Computed properties of NbMo3Se8 (Pm)

This crystal was derived from NbW3Te8 (Pm; itself made from WTe2 by substitution) by replacing W by Mo, then replacing Te by Se.

Method
Structure relaxed by PBE+D3(BJ) in our DFT code.

Computing times, on virtual CPUs of a shared Intel Xeon (Granite Rapids) server
Method | k-points | One run
PBE+D3(BJ) (our DFT code) | 5×9×2 | 4.4 min on 1 CPU
r2SCAN+rVV10 (VASP) | 5×9×2 | not given
One run is the wall time to compute the 12-atom cell from scratch, at fixed geometry with those k-points, plus any analysis of its bands, orbitals and charges, which differs between methods.

The density of states is a broadened average over interpolated bands, and can be 20% or more from the value at the Fermi level itself.

Properties
Method | Formation energy (eV/atom) | Volume per atom (Å³) | Density of states within 0.4 eV of E_F (states/eV per atom)
PBE+D3(BJ) | −0.611 | 20.04 | 0.35

It has no band gap in PBE+D3(BJ), and the states at the Fermi level are mainly Se p and Mo d.

Structure
The crystal is monoclinic (Pm). Its primitive cell in fractional coordinates:
a, b, c = 6.01, 3.294, 12.194 Å; α, β, γ = 90°, 95.14°, 90°
Nb 0.0488 0.5 0.5126
Se 0.1603 0.5 0.8963
Se 0.7923 0 0.3902
Se 0.3087 0.5 0.3555
Se 0.6492 0 0.8544
Se 0.1916 0 0.6626
Se 0.861 0.5 0.1597
Se 0.3506 0 0.1185
Se 0.6872 0.5 0.623
Mo 0.9466 0 0.0144
Mo 0.5638 0.5 0.9998
Mo 0.44 0 0.5035